Computed properties of Zr2Cd3Si3 (C2/m)

This crystal was built from Zr2Cd3Ge3 (C2/m; itself made from ZrGa3 by substitution) by replacing Ge by Si.

The geometry is from PBEsol (GPAW, 550 eV cutoff) under symmetry constraints. Values from the machine-learned potential SevenNet-0 follow a separate relaxation.

Computing times, on virtual CPUs of a shared server
Method | k-points | One run
PBEsol (GPAW) | 10×10×5 | 2.5 min on 6 CPUs
SevenNet-0 | n/a | under 1 s on 1 CPU
One run is the wall time to compute the 8-atom cell from scratch, at fixed geometry with those k-points, plus any analysis of its bands, orbitals and charges, which differs between methods.

The density of states is a broadened average over interpolated bands, and can be 20% or more from the value at the Fermi level itself.

The crystal is monoclinic (C2/m). Its primitive cell in POSCAR format:
Zr2Cd3Si3
1.0
5.7731 0.0541 -0.0502
4.5786 3.5168 -0.0502
-4.0071 -1.3823 7.4026
Si Zr Cd
3 2 3
Direct
0.5 0.5 0.5
0.2512 0.2512 0.0992
0.7488 0.7488 0.9008
0.0249 0.0249 0.7343
0.9751 0.9751 0.2657
0.2599 0.2599 0.6384
0.7401 0.7401 0.3616
0.5 0.5 0

Method | Formation energy (eV/atom) | Volume per atom (Å³) | Bulk modulus (GPa) | Density of states at E_F (states/eV per atom)
PBEsol | −0.273 | 18.46 | n/a | 0.35
SevenNet-0 | −0.254 | 19.27 | 84 | n/a

It has no band gap in PBEsol.

At 0 K, SevenNet-0 finds no imaginary vibration in a supercell of 32 atoms.